Relaxed structures: LaYAl2O6

In LaYAl2O6, every Y atom was replaced by Sc or Bi. Each began in the structure of LaYAl2O6, and the atoms and the lattice relaxed within its symmetry.

LaYAl2O6 (P-3m1), unstable to distortion according to a learned potential, relaxed in PBEsol (VASP):
{"group": "P-3m1", "cell": {"a": 3.57, "c": 11.321}, "sites": [["Al", "2d", "1/3", "2/3", 0.2414], ["La", "1b", 0, 0, 0.5], ["O", "2c", 0, 0, 0.2408], ["O", "2d", "1/3", "2/3", 0.0844], ["O", "2d", "1/3", "2/3", 0.3998], ["Y", "1a", 0, 0, 0]]}

LaBiAl2O6 (P-3m1), held on the lattice of LaYAl2O6, relaxed in PBEsol (VASP):
{"group": "P-3m1", "cell": {"a": 3.57, "c": 11.321}, "sites": [["Al", "2d", "1/3", "2/3", 0.25], ["Bi", "1a", 0, 0, 0], ["La", "1b", 0, 0, 0.5], ["O", "2c", 0, 0, 0.2507], ["O", "2d", "1/3", "2/3", 0.0945], ["O", "2d", "1/3", "2/3", 0.4051]]}
